Relaxed structures: BaPtP

In BaPtP, every Ba atom was replaced by Y or Lu. Each began in the structure of BaPtP, and the atoms and the lattice relaxed within its symmetry.

BaPtP (P-6m2), relaxed in r2SCAN (our DFT code):
{"group": "P-6m2", "cell": {"a": 4.163, "c": 4.847}, "sites": [["Ba", "1a", 0, 0, 0], ["P", "1f", "2/3", "1/3", 0.5], ["Pt", "1d", "1/3", "2/3", 0.5]]}

BaPtP (P-6m2), relaxed in PBEsol (our DFT code):
{"group": "P-6m2", "cell": {"a": 4.126, "c": 4.777}, "sites": [["Ba", "1a", 0, 0, 0], ["P", "1f", "2/3", "1/3", 0.5], ["Pt", "1d", "1/3", "2/3", 0.5]]}

BaPtP (P-6m2), relaxed in LDA (VASP):
{"group": "P-6m2", "cell": {"a": 4.106, "c": 4.732}, "sites": [["Ba", "1a", 0, 0, 0], ["P", "1f", "2/3", "1/3", 0.5], ["Pt", "1d", "1/3", "2/3", 0.5]]}

BaPtP (P-6m2), relaxed in MS0 (VASP):
{"group": "P-6m2", "cell": {"a": 4.15, "c": 4.852}, "sites": [["Ba", "1a", 0, 0, 0], ["P", "1f", "2/3", "1/3", 0.5], ["Pt", "1d", "1/3", "2/3", 0.5]]}

BaPtP (P-6m2), relaxed in r2SCAN+SOC (our DFT code):
{"group": "P-6m2", "cell": {"a": 4.153, "c": 4.858}, "sites": [["Ba", "1a", 0, 0, 0], ["P", "1f", "2/3", "1/3", 0.5], ["Pt", "1d", "1/3", "2/3", 0.5]]}

BaPtP (P-6m2), relaxed in HSE06 (our DFT code):
{"group": "P-6m2", "cell": {"a": 4.151, "c": 4.837}, "sites": [["Ba", "1a", 0, 0, 0], ["P", "1f", "2/3", "1/3", 0.5], ["Pt", "1d", "1/3", "2/3", 0.5]]}

BaPtP (P-6m2), relaxed in WC (SIESTA):
{"group": "P-6m2", "cell": {"a": 4.156, "c": 4.763}, "sites": [["Ba", "1a", 0, 0, 0], ["P", "1f", "2/3", "1/3", 0.5], ["Pt", "1d", "1/3", "2/3", 0.5]]}

YPtP (P-6m2), relaxed in LDA (VASP):
{"group": "P-6m2", "cell": {"a": 4.074, "c": 3.798}, "sites": [["P", "1f", "2/3", "1/3", 0.5], ["Pt", "1d", "1/3", "2/3", 0.5], ["Y", "1a", 0, 0, 0]]}

YPtP (P-6m2), relaxed in MS0 (VASP):
{"group": "P-6m2", "cell": {"a": 4.087, "c": 3.927}, "sites": [["P", "1f", "2/3", "1/3", 0.5], ["Pt", "1d", "1/3", "2/3", 0.5], ["Y", "1a", 0, 0, 0]]}

YPtP (P-6m2), relaxed in r2SCAN+SOC (our DFT code):
{"group": "P-6m2", "cell": {"a": 4.094, "c": 3.925}, "sites": [["P", "1f", "2/3", "1/3", 0.5], ["Pt", "1d", "1/3", "2/3", 0.5], ["Y", "1a", 0, 0, 0]]}

YPtP (P-6m2), relaxed in HSE06 (our DFT code):
{"group": "P-6m2", "cell": {"a": 4.092, "c": 3.911}, "sites": [["P", "1f", "2/3", "1/3", 0.5], ["Pt", "1d", "1/3", "2/3", 0.5], ["Y", "1a", 0, 0, 0]]}

YPtP (P-6m2), relaxed in WC (SIESTA):
{"group": "P-6m2", "cell": {"a": 4.114, "c": 3.83}, "sites": [["P", "1f", "2/3", "1/3", 0.5], ["Pt", "1d", "1/3", "2/3", 0.5], ["Y", "1a", 0, 0, 0]]}

LuPtP (P-6m2), relaxed in LDA (VASP):
{"group": "P-6m2", "cell": {"a": 4.054, "c": 3.665}, "sites": [["Lu", "1a", 0, 0, 0], ["P", "1f", "2/3", "1/3", 0.5], ["Pt", "1d", "1/3", "2/3", 0.5]]}

LuPtP (P-6m2), relaxed in MS0 (VASP):
{"group": "P-6m2", "cell": {"a": 4.055, "c": 3.757}, "sites": [["Lu", "1a", 0, 0, 0], ["P", "1f", "2/3", "1/3", 0.5], ["Pt", "1d", "1/3", "2/3", 0.5]]}
